Relaxed structures: CaRuO4

One point defect at a time was put into CaRuO4: O interstitial; Cu interstitial. The perfect cell has 24 atoms. Its lattice was held, and the atoms relaxed.

CaRuO4 (I41), spin-polarized, relaxed in r2SCAN:
{"group": "I4_1", "cell": {"a": 5.196, "c": 11.451}, "sites": [["Ca", "4a", 0, 0, 0.75], ["O", "8b", 0.1512, 0.7459, 0.5833], ["O", "8b", 0.1513, 0.245, 0.1665], ["Ru", "4a", 0, 0, 0.2502]]}

CaRuO4 (started in I41), spin-polarized, relaxed in PBEsol:
{"group": "I4_1/a", "origin": 2, "cell": {"a": 5.18, "c": 11.338}, "sites": [["Ca", "4b", 0, 0.25, 0.625], ["O", "16f", 0.153, 0.4959, 0.2092], ["Ru", "4a", 0, 0.25, 0.125]]}

CaRuO4 (started in I41), spin-polarized, relaxed in HSE06:
{"group": "I4_1/a", "origin": 2, "cell": {"a": 5.205, "c": 11.579}, "sites": [["Ca", "4b", 0, 0.25, 0.625], ["O", "16f", 0.1461, 0.4948, 0.2067], ["Ru", "4a", 0, 0.25, 0.125]]}

A neutral O interstitial in CaRuO4 (I41), 24-atom cell, spin-polarized, relaxed in r2SCAN:
25
Lattice="-2.5981 -2.5981 -5.7254 2.5981 2.5981 -5.7254 5.1961 -5.1961 0" pbc="T T T"
O 3.996 -4.502 -9.648
O 1.228 -0.641 -9.484
O 3.542 -1.865 -9.252
Ru 2.639 -0.21 -8.519
O 3.275 -6.424 -7.825
O 1.814 -3.912 -7.669
O 1.777 1.122 -7.478
O 3.383 -0.999 -7.024
O 4.422 -3.801 -6.828
O 0.81 -1.359 -6.849
Ru 0.222 0.141 -6.059
Ru 4.872 -0.172 -5.986
Ca 2.677 -7.661 -5.838
Ca 2.528 -2.746 -5.731
O 4.108 -5.848 -5.081
O 1.133 -4.52 -4.926
O 1.362 0.75 -4.868
O 4.051 -0.839 -4.565
O 3.898 -3.37 -3.897
O 1.186 -1.839 -3.686
Ca 2.976 -5.398 -3.026
Ru 5.169 -2.465 -3.041
Ca 2.513 0.062 -2.913
O 3.381 -3.872 -1.044
O 1.865 -1.192 -0.935

A neutral O interstitial in CaRuO4 (I41), 24-atom cell, spin-polarized, relaxed in PBEsol:
25
Lattice="-2.5898 -2.5898 -5.6688 2.5898 2.5898 -5.6688 5.1797 -5.1797 0" pbc="T T T"
O 4.03 -4.478 -9.576
O 1.138 -0.672 -9.422
O 3.459 -1.906 -9.099
Ru 2.519 -0.316 -8.396
O 3.287 -6.324 -7.799
O 1.843 -3.936 -7.553
O 1.679 1.129 -7.427
O 0.918 -1.266 -6.939
O 3.356 -0.874 -6.831
O 4.405 -3.688 -6.712
Ru 0.256 0.2 -6.083
Ru 4.9 -0.164 -5.929
Ca 2.686 -7.64 -5.847
Ca 2.516 -2.658 -5.605
O 4.168 -5.872 -5.13
O 1.135 -4.507 -4.834
O 1.354 0.744 -4.828
O 4.068 -1 -4.481
O 3.866 -3.406 -3.832
O 1.158 -1.903 -3.515
Ca 2.959 -5.377 -3.056
Ru 5.135 -2.398 -3.103
Ca 2.495 -0.014 -2.905
O 3.374 -3.905 -1.009
O 1.906 -1.129 -0.854

A neutral O interstitial in CaRuO4 (I41), 24-atom cell, spin-polarized, relaxed in HSE06 (doubtful):
25
Lattice="-2.6025 -2.6025 -5.7896 2.6025 2.6025 -5.7896 5.205 -5.205 0" pbc="T T T"
O 3.998 -4.53 -9.745
O 1.278 -0.643 -9.545
O 3.585 -1.844 -9.403
Ru 2.685 -0.196 -8.612
O 3.228 -6.402 -7.936
O 1.818 -3.933 -7.772
O 1.81 1.106 -7.577
O 3.405 -0.986 -7.138
O 4.47 -3.834 -6.89
O 0.758 -1.395 -6.879
Ru 0.214 0.109 -6.115
Ru 4.904 -0.132 -6.041
Ca 2.667 -7.652 -5.902
Ca 2.59 -2.74 -5.816
O 4.103 -5.849 -5.141
O 1.105 -4.489 -5.003
O 1.358 0.719 -4.954
O 4.048 -0.887 -4.664
O 3.89 -3.379 -3.922
O 1.193 -1.819 -3.698
Ca 2.994 -5.427 -3.051
Ru 5.151 -2.45 -3.113
Ca 2.526 0.095 -2.967
O 3.337 -3.895 -0.976
O 1.829 -1.208 -0.906

A neutral Cu interstitial in CaRuO4 (I41), 24-atom cell, spin-polarized, relaxed in r2SCAN:
25
Lattice="-2.5981 -2.5981 -5.7254 2.5981 2.5981 -5.7254 5.1961 -5.1961 0" pbc="T T T"
O 1.24 -1.028 -9.45
O 3.64 -4.222 -9.367
Cu 2.425 -2.63 -9.238
Ca 5.202 -2.648 -8.574
Ca -0.226 -2.537 -8.379
O 3.222 -1.389 -7.941
O 1.539 -4.222 -7.727
O 1.834 1.199 -7.523
O 3.466 -6.316 -7.31
O 4.409 -3.774 -6.559
O 0.78 -1.166 -6.373
Ru 0.352 -5.031 -6.254
Ca 2.725 -2.328 -5.755
Ru 4.954 -5.131 -5.588
Ca 2.494 2.494 -5.555
O 4.267 -0.685 -5.1
O 1.499 -4.434 -5.047
O 4.045 -6.338 -4.404
O 1.014 0.925 -4.376
O 3.817 -3.562 -3.951
O 1.404 -1.877 -3.725
Ru -0.152 -2.402 -3.088
Ru 5.197 -2.971 -2.975
O 3.462 -4.024 -1.163
O 1.739 -1.193 -0.911

A neutral Cu interstitial in CaRuO4 (I41), 24-atom cell, spin-polarized, relaxed in PBEsol:
25
Lattice="-2.5898 -2.5898 -5.6688 2.5898 2.5898 -5.6688 5.1797 -5.1797 0" pbc="T T T"
O 1.232 -1.094 -9.38
O 3.597 -4.256 -9.217
Cu 2.409 -2.648 -9.177
Ca 5.161 -2.638 -8.517
Ca -0.275 -2.486 -8.273
O 3.188 -1.412 -7.853
O 1.509 -4.148 -7.663
O 1.813 1.159 -7.427
O 3.564 -6.16 -7.111
O 4.461 -3.666 -6.489
O 0.789 -1.091 -6.213
Ca 2.681 -2.348 -5.705
Ru 4.856 -5.08 -5.522
Ca 7.647 -2.711 -5.5
O 4.368 -0.785 -5.107
O 1.52 -4.473 -5.025
O -1.147 -1.151 -4.352
O 0.916 0.896 -4.263
O 3.794 -3.58 -3.962
O 1.426 -1.919 -3.704
Ru -0.155 -2.402 -3.072
Ru 5.099 -2.968 -2.866
O 3.636 -3.933 -1.36
O 1.711 -1.172 -0.875
Ru 2.932 -2.428 -0.585

A neutral Cu interstitial in CaRuO4 (I41), 24-atom cell, spin-polarized, relaxed in HSE06:
25
Lattice="-2.6025 -2.6025 -5.7896 2.6025 2.6025 -5.7896 5.205 -5.205 0" pbc="T T T"
Ca -0.082 -0.082 -11.382
O 1.26 -1.013 -9.564
O 3.656 -4.201 -9.457
Cu 2.435 -2.635 -9.382
Ca 5.218 -2.665 -8.661
Ca -0.208 -2.512 -8.427
O 3.211 -1.402 -8.067
O 1.496 -4.269 -7.85
O 1.868 1.171 -7.63
O 3.372 -6.379 -7.467
O 4.423 -3.826 -6.59
Ru 0.357 -5.04 -6.351
O 0.763 -1.132 -6.38
Ca 2.765 -2.286 -5.824
Ru 4.997 -5.097 -5.554
O 1.486 -4.447 -5.169
O 4.266 -0.658 -5.176
O -1.139 -1.143 -4.423
O 1.062 0.964 -4.392
O 3.853 -3.601 -4.027
O 1.382 -1.891 -3.747
Ru -0.148 -2.417 -3.117
Ru 5.213 -2.979 -3.048
O 3.392 -4.044 -1.138
O 1.753 -1.215 -0.942
